Relaxed structures: Hf2ZnC

Films of Hf2ZnC with (11-20) faces were cut to different thicknesses. Each has the bulk's composition, and bare surfaces. Indices refer to the conventional cell of the ordered crystal (R-3m). The in-plane lattice was held at the bulk's, and all atoms relaxed.

The (11-20) surface of Hf2ZnC (R-3m), 4.9 Å film, relaxed in r2SCAN:
12
Lattice="7.1952 -0.0029 0 -1.4763 5.4531 0 0 0 16.2373" pbc="T T F"
Zn -0.738 2.727 6.47
C 3.598 -0.001 6.599
Hf 1.971 1.37 6.577
Hf 3.748 4.08 6.577
Zn 0 0 8.119
Hf 4.61 1.256 8.119
C 2.859 2.725 8.119
Hf 1.109 4.194 8.119
C 3.598 -0.001 9.639
Hf 1.971 1.37 9.661
Hf 3.748 4.08 9.661
Zn -0.738 2.727 9.768

The (11-20) surface of Hf2ZnC (R-3m), 6.5 Å film, relaxed in r2SCAN:
16
Lattice="7.1952 -0.0029 0 -1.4763 5.4531 0 0 0 17.8559" pbc="T T F"
Hf 2.023 1.396 6.496
Hf 3.696 4.054 6.496
C 3.598 -0.001 6.617
Zn -0.738 2.727 6.659
Zn 0 0 7.851
Hf 4.599 1.224 8.149
C 2.859 2.725 8.051
Hf 1.12 4.226 8.149
Hf 1.858 1.499 9.707
Hf 3.861 3.951 9.707
C 3.598 -0.001 9.805
Zn -0.738 2.727 10.005
Zn 0 0 11.197
C 2.859 2.725 11.239
Hf 4.434 1.327 11.36
Hf 1.285 4.123 11.36

The (11-20) surface of Hf2ZnC (R-3m), 8.1 Å film, relaxed in r2SCAN:
20
Lattice="7.1952 -0.0029 0 -1.4763 5.4531 0 0 0 19.4745" pbc="T T F"
Hf 1.999 1.388 6.515
Hf 3.72 4.062 6.515
C 3.598 -0.001 6.606
Zn -0.738 2.727 6.679
Zn 0 0 7.927
Hf 4.59 1.228 8.125
C 2.859 2.725 8.05
Hf 1.129 4.222 8.125
C 3.598 -0.001 9.737
Hf 1.886 1.489 9.737
Zn -0.738 2.727 9.737
Hf 3.833 3.961 9.737
Hf 4.59 1.228 11.349
Hf 1.129 4.222 11.349
C 2.859 2.725 11.424
Zn 0 0 11.548
Zn -0.738 2.727 12.796
C 3.598 -0.001 12.868
Hf 1.999 1.388 12.959
Hf 3.72 4.062 12.959

The (11-20) surface of Hf2ZnC (R-3m), 9.7 Å film, relaxed in r2SCAN:
24
Lattice="7.1952 -0.0029 0 -1.4763 5.4531 0 0 0 21.0932" pbc="T T F"
Hf 2.009 1.38 6.49
Hf 3.71 4.07 6.49
C 3.598 -0.001 6.611
Zn -0.738 2.727 6.671
Zn 0 0 7.892
C 2.859 2.725 8.041
Hf 4.598 1.231 8.14
Hf 1.121 4.219 8.14
C 3.598 -0.001 9.743
Hf 1.881 1.491 9.715
Hf 3.838 3.959 9.715
Zn -0.738 2.727 9.841
Zn 0 0 11.252
Hf 4.576 1.232 11.378
C 2.859 2.725 11.35
Hf 1.143 4.218 11.378
Hf 1.859 1.493 12.953
Hf 3.86 3.957 12.953
C 3.598 -0.001 13.052
Zn -0.738 2.727 13.201
Zn 0 0 14.422
C 2.859 2.725 14.482
Hf 4.448 1.344 14.604
Hf 1.271 4.106 14.604
